Relaxed structures: Mg3Y2Cu

One point defect at a time was put into Mg3Y2Cu: Cu vacancy; Mg-on-Cu antisite; Y vacancy. The perfect cell has 24 atoms. Its lattice was held, and the atoms relaxed.

Mg3Y2Cu (R-3m), relaxed in SOGGA11 (VASP):
{"group": "R-3m", "cell": {"a": 5.992, "c": 14.345}, "sites": [["Cu", "3a", 0, 0, 0], ["Mg", "9d", 0, 0.5, 0.5], ["Y", "6c", 0, 0, 0.3739]]}

Mg3Y2Cu (R-3m), relaxed in r2SCAN+D3(BJ)+SOC (our DFT code):
{"group": "R-3m", "cell": {"a": 5.81, "c": 13.997}, "sites": [["Cu", "3a", 0, 0, 0], ["Mg", "9d", 0, 0.5, 0.5], ["Y", "6c", 0, 0, 0.3732]]}

A neutral Cu vacancy in Mg3Y2Cu (R-3m), 24-atom cell, relaxed in r2SCAN (our DFT code):
{"group": "R-3m", "cell": {"a": 11.711, "c": 14.097}, "sites": [["Cu", "9e", 0, 0.5, 0], ["Mg", "18g", 0, 0.2503, 0.5], ["Mg", "18h", 0.084, 0.168, 0.1655], ["Y", "6c", 0, 0, 0.3746], ["Y", "18h", 0.0128, 0.5064, 0.3748]]}

A neutral Cu vacancy in Mg3Y2Cu (R-3m), 24-atom cell, relaxed in PBEsol (VASP):
{"group": "R-3m", "cell": {"a": 11.63, "c": 13.89}, "sites": [["Cu", "9e", 0, 0.5, 0], ["Mg", "18g", 0, 0.2499, 0.5], ["Mg", "18h", 0.0837, 0.1674, 0.1613], ["Y", "6c", 0, 0, 0.3739], ["Y", "18h", 0.0163, 0.5082, 0.3758]]}

A neutral Cu vacancy in Mg3Y2Cu (R-3m), 24-atom cell, relaxed in SOGGA11 (VASP):
{"group": "R-3m", "cell": {"a": 11.985, "c": 14.345}, "sites": [["Cu", "9e", 0, 0.5, 0], ["Mg", "18g", 0, 0.2502, 0.5], ["Mg", "18h", 0.0841, 0.1681, 0.1665], ["Y", "6c", 0, 0, 0.3753], ["Y", "18h", 0.013, 0.5065, 0.3755]]}

A neutral Cu vacancy in Mg3Y2Cu (R-3m), 24-atom cell, relaxed in r2SCAN+D3(BJ)+SOC (our DFT code):
{"group": "R-3m", "cell": {"a": 11.62, "c": 13.997}, "sites": [["Cu", "9e", 0, 0.5, 0], ["Mg", "18g", 0, 0.2503, 0.5], ["Mg", "18h", 0.0839, 0.1677, 0.1647], ["Y", "6c", 0, 0, 0.3743], ["Y", "18h", 0.0129, 0.5064, 0.3748]]}

A neutral Mg-on-Cu antisite in Mg3Y2Cu (R-3m), 24-atom cell, relaxed in r2SCAN (our DFT code):
{"group": "R-3m", "cell": {"a": 11.711, "c": 14.097}, "sites": [["Cu", "9e", 0, 0.5, 0], ["Mg", "3a", 0, 0, 0], ["Mg", "18g", 0, 0.2495, 0.5], ["Mg", "18h", 0.0853, 0.1706, 0.1743], ["Y", "6c", 0, 0, 0.3761], ["Y", "18h", 0.0035, 0.5018, 0.3727]]}

A neutral Mg-on-Cu antisite in Mg3Y2Cu (R-3m), 24-atom cell, relaxed in PBEsol (VASP):
{"group": "R-3m", "cell": {"a": 11.63, "c": 13.89}, "sites": [["Cu", "9e", 0, 0.5, 0], ["Mg", "3a", 0, 0, 0], ["Mg", "18g", 0, 0.2496, 0.5], ["Mg", "18h", 0.0852, 0.1704, 0.1749], ["Y", "6c", 0, 0, 0.3765], ["Y", "18h", 0.0032, 0.5016, 0.3726]]}

A neutral Mg-on-Cu antisite in Mg3Y2Cu (R-3m), 24-atom cell, relaxed in SOGGA11 (VASP):
{"group": "R-3m", "cell": {"a": 11.985, "c": 14.345}, "sites": [["Cu", "9e", 0, 0.5, 0], ["Mg", "3a", 0, 0, 0], ["Mg", "18g", 0, 0.2494, 0.5], ["Mg", "18h", 0.0853, 0.1705, 0.1746], ["Y", "6c", 0, 0, 0.3765], ["Y", "18h", 0.0027, 0.5013, 0.3731]]}

A neutral Mg-on-Cu antisite in Mg3Y2Cu (R-3m), 24-atom cell, relaxed in r2SCAN+D3(BJ)+SOC (our DFT code):
{"group": "R-3m", "cell": {"a": 11.62, "c": 13.997}, "sites": [["Cu", "9e", 0, 0.5, 0], ["Mg", "3a", 0, 0, 0], ["Mg", "18g", 0, 0.2496, 0.5], ["Mg", "18h", 0.0853, 0.1705, 0.1741], ["Y", "6c", 0, 0, 0.3761], ["Y", "18h", 0.0036, 0.5018, 0.3727]]}

A neutral Y vacancy in Mg3Y2Cu (R-3m), 24-atom cell, relaxed in r2SCAN (our DFT code):
{"group": "R3m", "cell": {"a": 11.711, "c": 14.097}, "sites": [["Cu", "3a", 0, 0, 0.0016], ["Cu", "9b", 0.1836, 0.3672, 0.3315], ["Mg", "9b", 0.0839, 0.1678, 0.1684], ["Mg", "9b", 0.1655, 0.0827, 0.8364], ["Mg", "18c", 0.0017, 0.2519, 0.4977], ["Y", "3a", 0, 0, 0.626], ["Y", "9b", 0.0019, 0.501, 0.6272], ["Y", "9b", 0.0024, 0.5012, 0.3742]]}

A neutral Y vacancy in Mg3Y2Cu (R-3m), 24-atom cell, relaxed in PBEsol (VASP):
{"group": "R3m", "cell": {"a": 11.63, "c": 13.89}, "sites": [["Cu", "3a", 0, 0, 0.0032], ["Cu", "9b", 0.1846, 0.3692, 0.3307], ["Mg", "9b", 0.0842, 0.1684, 0.1725], ["Mg", "9b", 0.1655, 0.0827, 0.8362], ["Mg", "18c", 0.002, 0.2517, 0.4961], ["Y", "3a", 0, 0, 0.626], ["Y", "9b", 0.0027, 0.5013, 0.3742], ["Y", "9b", 0.0074, 0.5037, 0.6268]]}

A neutral Y vacancy in Mg3Y2Cu (R-3m), 24-atom cell, relaxed in SOGGA11 (VASP):
{"group": "R3m", "cell": {"a": 11.985, "c": 14.345}, "sites": [["Cu", "3a", 0, 0, 0.0019], ["Cu", "9b", 0.1859, 0.3719, 0.3314], ["Mg", "9b", 0.0839, 0.1679, 0.1665], ["Mg", "9b", 0.1654, 0.0827, 0.8377], ["Mg", "18c", 0.0017, 0.2526, 0.4979], ["Y", "3a", 0, 0, 0.6259], ["Y", "9b", 0.0015, 0.5007, 0.6266], ["Y", "9b", 0.0039, 0.5019, 0.3749]]}

A neutral Y vacancy in Mg3Y2Cu (R-3m), 24-atom cell, relaxed in r2SCAN+D3(BJ)+SOC (our DFT code):
{"group": "R3m", "cell": {"a": 11.62, "c": 13.997}, "sites": [["Cu", "3a", 0, 0, 0.0018], ["Cu", "9b", 0.1823, 0.3646, 0.3314], ["Mg", "9b", 0.0839, 0.1679, 0.1692], ["Mg", "9b", 0.1655, 0.0827, 0.8363], ["Mg", "18c", 0.0018, 0.2516, 0.4974], ["Y", "3a", 0, 0, 0.6256], ["Y", "9b", 0.0006, 0.5003, 0.6274], ["Y", "9b", 0.0018, 0.5009, 0.3741]]}
